Triclinic SnPd3Te2Se6 from first principles

This crystal was built from PtPd3Te8 (C2/m) by replacing 75% of the Te by Se in an ordered pattern, then replacing Pt by Sn.

Method
r2SCAN: meta-GGA DFT (VASP), gave the structure
PBEsol: plane-wave DFT (VASP), relaxed for itself
PET-OMAD-S: machine-learned potential, relaxed for itself

Computing times, on virtual CPUs of a shared Intel Xeon server
Method | k-points | One run
r2SCAN (VASP) | 6×6×5 | 4 min on 16 CPUs
PBEsol (VASP) | 6×6×5 | 2.5 min on 8 CPUs
PET-OMAD-S | n/a | under 1 s on 1 CPU
One run is the wall time to compute the 12-atom cell from scratch, at fixed geometry with those k-points, plus any analysis of its bands, orbitals and charges, which differs between methods.

The density of states is a broadened average over interpolated bands, and can be 20% or more from the value at the Fermi level itself.

Structure
The crystal is triclinic, P1 (No. 1), with a = 6.545 Å, b = 6.669 Å, c = 7.720 Å, α = 106.5°, β = 107.5°, γ = 108.4°. Its sites are Pd (0.994, 0.000, 0.998), (0.993, 0.998, 0.499), (0.503, 0.506, 0.502); Te (0.308, 0.040, 0.341), (0.296, 0.006, 0.828); Se (0.698, 0.957, 0.661), (0.193, 0.437, 0.641), (0.804, 0.561, 0.357), (0.707, 0.981, 0.169), (0.809, 0.560, 0.829), (0.191, 0.444, 0.171); Sn (0.505, 0.513, 0.004).

Properties
Method | Formation energy (eV/atom) | Volume per atom (Å³) | Bulk modulus (GPa) | Density of states within 0.4 eV of E_F (states/eV per atom)
r2SCAN | −0.328 | 23.06 | n/a | 0.34
PBEsol | −0.336 | 21.50 | n/a | 0.40
PET-OMAD-S | −0.324 | 21.55 | 56 | n/a

It has no band gap in r2SCAN, and the states at the Fermi level are mainly Se p and Pd d.

Stability
At 0 K, PET-OMAD-S finds no imaginary vibration in a supercell of 48 atoms.